Zr4GaAlC2 (P-6m2)

This crystal was modelled from Ti4GaAlC2 (P-6m2; itself made from Ti2AlC by substitution) by replacing Ti by Zr.

Method
We optimised the atoms and lattice with plane-wave PBEsol in VASP, keeping the symmetry. For comparison we relaxed it with the machine-learned potential SevenNet-0.

Computing times, on virtual CPUs of a shared server
Method | k-points | One run
PBEsol (VASP) | 13×13×3 | 3.4 min on 1 CPU
SevenNet-0 | n/a | under 1 s on 1 CPU
One run is the wall time to compute the 8-atom cell from scratch, at fixed geometry with those k-points, plus any analysis of its bands, orbitals and charges, which differs between methods.

The density of states is a broadened average over interpolated bands, and can be 20% or more from the value at the Fermi level itself. The formation energy's elemental references include diamond-cubic C.

Structure
The crystal is hexagonal (P-6m2). Its primitive cell in extended XYZ format, in Å:
8
Lattice="3.2956 0 0 -1.6478 2.8541 0 0 0 14.3161" pbc="T T T"
C 1.648 0.951 10.786
C 1.648 0.951 3.53
Al 0 0 7.158
Zr 0 0 12.038
Zr 0 1.903 4.788
Zr 0 1.903 9.528
Zr 0 0 2.279
Ga 0 1.903 0

Stability
At 0 K, SevenNet-0 finds no imaginary vibration in a supercell of 32 atoms.

Properties
Formation energy (eV/atom): PBEsol gives −0.758, SevenNet-0 gives −0.718
Volume per atom (Å³): PBEsol gives 16.83, SevenNet-0 gives 17.50
Bulk modulus (GPa): SevenNet-0 gives 120
Density of states at E_F (states/eV per atom): PBEsol gives 0.34

It has no band gap in PBEsol, and the states at the Fermi level are mainly Zr d.